Relaxed structures: GeSiO4

Films of GeSiO4 with (010) faces were cut to different thicknesses. Each has the bulk's composition, and bare surfaces. Indices refer to the conventional cell of the ordered crystal (Pc). The in-plane lattice was held at the bulk's, and all atoms relaxed.

The (010) surface of GeSiO4 (Pc), 7.1 Å film, relaxed in PBEsol (VASP):
12
Lattice="5.1555 -0.0006 0 -0.0469 5.044 0 0 0 18.927" pbc="T T F"
O 0.585 4.576 6.311
Ge 1.942 0.042 7.134
O 2.612 1.645 7.264
O 2.894 4.134 8.22
Si 2.915 2.542 8.595
O 4.379 2.192 9.195
O 1.801 2.192 9.732
Si 0.337 2.542 10.332
O 0.316 4.134 10.707
O 0.034 1.646 11.663
Ge 4.52 0.041 11.793
O 3.163 4.576 12.616
